Computed properties of CuScBiCrO6 (Cm)

This crystal was derived from CuBi2MnO6 (C2/m) by replacing Mn by Cr, then replacing 50% of the Bi by Sc in an ordered pattern.

How was it computed?
Our DFT code relaxed the cell in r2SCAN, with our DFT code's soft PAW datasets, plane waves to 500 eV, Gaussian smearing of 0.1 eV. A copy was also relaxed with PBEsol (our DFT code).

Computing times, on virtual CPUs of a shared AMD EPYC server
Method | k-points | One run
r2SCAN (our DFT code) | 7×7×7 | 3.7 min on 1 CPU
PBEsol (our DFT code) | 7×7×7 | 2.3 min on 1 CPU
r2SCAN+rVV10 (our DFT code) | 7×7×7 | 2.2 min on 1 CPU
HSE06 (our DFT code) | 7×7×7 | 2.3 min on 8 CPUs
PBEsol+DMFT (w2dynamics) | 8×8×8 | not given
One run is the wall time to compute the 10-atom cell from scratch, at fixed geometry with those k-points, plus any analysis of its bands, orbitals and charges, which differs between methods. DMFT's k-points and times are for primitive cells, which can have fewer atoms, and one run covers its bands and all the iterations of its loop.

A machine-learned potential finds that this structure, once disturbed, distorts and gains at least 18 meV per atom. r2SCAN tends to overstate a metal's moments. r2SCAN often misses the gap of magnetic compounds like this one. The density of states is a broadened average over interpolated bands, and can be 20% or more from the value at the Fermi level itself. Bulk CuScBiCrO6 was computed with parallel spins. At its relaxed geometry under PBEsol, one antiparallel start ends about 25 meV per magnetic atom higher, and no other order was tried. That test may not hold for r2SCAN, which finds much larger moments.

Where are the atoms?
The crystal is monoclinic, Cm (No. 8), with a = 9.782 Å, b = 5.278 Å, c = 5.107 Å, β = 119.9°. Its sites are O 2a (0.300, 0, 0.137), 2a (0.702, 0, 0.804), 4b (0.081, 0.238, 0.337), 4b (0.420, 0.240, 0.689); Cr 2a (0.498, 0, 0.505); Cu 2a (0.997, 0, 0.007); Sc 2a (0.251, 0, 0.709); Bi 2a (0.750, 0, 0.284).

What is known of its stability?
At 0 K, r2SCAN finds it unstable, with imaginary vibration at the zone centre (down to 137i cm⁻¹).

What does the calculation predict?
Property | Method and value
Formation energy (eV/atom) | r2SCAN gives −1.972
Spin moment per atom (μB) | r2SCAN gives 0.30, PBEsol gives 0.10
Volume per atom (Å³) | r2SCAN gives 11.43
Density of states within 0.4 eV of E_F (states/eV per atom) | r2SCAN gives 0.19, PBEsol gives 0.36

It has no band gap in r2SCAN, and the states at the Fermi level are mainly Cr d and O p. Local-orbital LDA in the program CP2K has no result, as it didn't converge within the allowed steps. Dynamical mean-field theory (PBEsol+DMFT in w2dynamics; U = 5.7 eV and J = 0.7 eV on Cr d; U = 9.4 eV and J = 0.98 eV on Cu d; a static U of 8 eV on O p) describes the paramagnet at 600 K. Such results depend on U and J, and some true Mott insulators stay metals. The paramagnet is a metal whose carriers scatter off the localised d electrons of Cu, so no mass enhancement is given. It has unscreened d moments of up to 2.1 μB.